Crystal record: LaAgZn (P-6m2)

LaAgZn was derived from LaAgCu (P-6m2; itself made from LaCu2 by substitution) by replacing Cu by Zn.

We optimised the atoms and lattice with plane-wave PBE in VASP, keeping the symmetry. We then ran r2SCAN (VASP) on the result. For comparison we relaxed it with the machine-learned potential PET-OMat-S.

Computing times, on virtual CPUs of a shared server
Method | k-points | One run
PBE (VASP) | 9×9×9 | 2 min on 1 CPU
r2SCAN (VASP) | 9×9×9 | 15 min on 2 CPUs
PET-OMat-S | n/a | under 1 s on 1 CPU
One run is the wall time to compute the 3-atom cell from scratch, at fixed geometry with those k-points, plus any analysis of its bands, orbitals and charges, which differs between methods.

The density of states is a broadened average over interpolated bands, and can be 20% or more from the value at the Fermi level itself. The Fermi velocity is from interpolated bands, which at times puts it 10 to 20% too low.

The crystal is hexagonal (P-6m2). Its primitive cell in fractional coordinates:
a, b, c = 4.757, 4.757, 3.659 Å; α, β, γ = 90°, 90°, 120°
Zn 0 0 0.5
Ag 0.3333 0.6667 0.5
La 0.6667 0.3333 0

Property | Method and value
Formation energy (eV/atom) | PBE gives −0.349, PET-OMat-S gives −0.353
Volume per atom (Å³) | PBE gives 23.90, PET-OMat-S gives 23.90
Bulk modulus (GPa) | PET-OMat-S gives 50
Density of states at E_F (states/eV per atom) | PBE gives 0.77, r2SCAN gives 0.66
Shear modulus (GPa) | PET-OMat-S gives 17
Debye temperature from elasticity (K) | PET-OMat-S gives 177
Highest phonon at Γ (cm⁻¹) | PET-OMat-S gives 146
Mean Fermi velocity (10⁵ m/s) | PBE gives 3.9, r2SCAN gives 4.5

It has no band gap in PBE.

At 0 K, local-orbital vdW-DF in the program SIESTA finds no imaginary vibration at the zone centre, though PET-OMat-S finds it unstable, with imaginary vibration in a supercell of 48 atoms (down to 30i cm⁻¹).